Computed properties of Li2GeCl4 (I4/mmm)

Li2GeCl4 was modelled from Cs2GeBr4 (I4/mmm) by replacing Cs by Li, then replacing Br by Cl.

Method
The geometry is from r2SCAN+rVV10 (VASP, 520 eV cutoff) under symmetry constraints. Single-point runs followed with the hybrid HSE06 (VASP). Values from rev-vdW-DF2 (VASP) follow a separate relaxation.

Computing times, on virtual CPUs of a shared AMD EPYC server
Method | k-points | One run
r2SCAN+rVV10 (VASP) | 5×5×5 | not given
rev-vdW-DF2 (VASP) | 5×5×5 | not given
SCAN (GPAW) | 5×5×5 | 3.6 min on 2 CPUs
HSE06 (VASP) | 3×3×3 | not given
One run is the wall time to compute the 7-atom cell from scratch, at fixed geometry with those k-points, plus any analysis of its bands, orbitals and charges, which differs between methods. Semilocal runs correct the energies, forces and stresses of HSE06 (VASP) for a coarse k-mesh, and a single run's time leaves them out.

A machine-learned potential finds that this structure, once disturbed, distorts and gains at least 176 meV per atom. The HSE06 k-mesh is coarse, which can put its gap about 0.05 eV off.

Structure
The crystal is tetragonal (I4/mmm). Its primitive cell in extended XYZ format, in Å:
7
Lattice="0 -5.1372 0 -5.1372 0 0 2.5686 -2.5686 -6.5131" pbc="T T T"
Ge 0 0 0
Cl 0 -2.569 0
Cl -2.569 0 0
Cl -2.569 -2.569 -3.952
Cl 0 -5.137 -2.561
Li -2.569 -2.569 -1.739
Li 0 -5.137 -4.774

Ge has 6 Cl at 2.56 to 2.57 Å.

Properties
Property | Method and value
Band gap (eV) | r2SCAN+rVV10 gives 1.53, HSE06 gives 1.96, rev-vdW-DF2 gives 1.58
Formation energy (eV/atom) | r2SCAN+rVV10 gives −1.347, rev-vdW-DF2 gives −1.308
Volume per atom (Å³) | r2SCAN+rVV10 gives 24.56, rev-vdW-DF2 gives 25.07
Harmonic-mean electron mass (m_e) | r2SCAN+rVV10 gives 0.231, HSE06 gives 0.229, rev-vdW-DF2 gives 0.263
Harmonic-mean hole mass (m_e) | r2SCAN+rVV10 gives 0.18, HSE06 gives 0.18, rev-vdW-DF2 gives 0.21
Highest TO phonon at Γ (cm⁻¹) | rev-vdW-DF2 gives 438

In r2SCAN+rVV10 the gap is direct; the valence edge is mainly Cl p and Ge s; the conduction edge is mainly Ge p.

Stability
At 0 K, rev-vdW-DF2 finds it unstable, with imaginary vibration at the zone centre (down to 185i cm⁻¹).